Sn2Si3C2Ge3 (I-4m2)

The starting structure is that of SiGe (F-43m), with 2/5 of the Ge replaced by C and 2/5 of the Si replaced by Sn in one ordered arrangement.

How was it computed?
PBEsol: plane-wave DFT (our DFT code), gave the structure
MACE-MPA-0: machine-learned potential, relaxed for itself

Computing times, on virtual CPUs of a shared AMD EPYC server
Method | k-points | One run
PBEsol (our DFT code) | 8×8×8 | 68 s on 1 CPU
r2SCAN (VASP) | 8×8×8 | not given
HSE06 (our DFT code) | 8×8×8 | 2.4 min on 12 CPUs
MACE-MPA-0 | n/a | under 1 s on 1 CPU
One run is the wall time to compute the 10-atom cell from scratch, at fixed geometry with those k-points, plus any analysis of its bands, orbitals and charges, which differs between methods.

The formation energy's elemental references include diamond-cubic C. The hardness isn't simulated, but is estimated as 0.151 times the shear modulus, by Teter's empirical rule. In tests on known covalent crystals, that was typically within 20% of the measured hardness, and at times 50% off. It leaves out the hardening of real samples by alloying, dopants and other defects. The density of states is a broadened average over interpolated bands, and can be 20% or more from the value at the Fermi level itself.

What does the calculation predict?
Property | Method and value
Formation energy (eV/atom) | PBEsol gives 0.385, MACE-MPA-0 gives 0.295
Volume per atom (Å³) | PBEsol gives 18.57, MACE-MPA-0 gives 18.85
Bulk modulus (GPa) | PBEsol gives 96, MACE-MPA-0 gives 92
Vickers hardness estimate (GPa) | PBEsol gives 5.8, MACE-MPA-0 gives 5.1
Density of states at E_F (states/eV per atom) | PBEsol gives 0.16
Shear modulus (GPa) | PBEsol gives 39, MACE-MPA-0 gives 34

It has no band gap in PBEsol, and the states at the Fermi level are mainly Ge p and Sn p.

What is known of its stability?
At 0 K, PBEsol finds no imaginary vibration at the zone centre. In PBEsol it is unstable against its elements.

Where are the atoms?
The crystal is tetragonal, I-4m2 (No. 119), with a = 3.747 Å, c = 26.455 Å. Its sites are C 4f (0, 1/2, 0.0307); Si 4e (0, 0, 0.1956), 2a (0, 0, 0); Ge 2c (0, 1/2, 1/4), 4f (1/2, 0, 0.1428); Sn 4e (0, 0, 0.4234).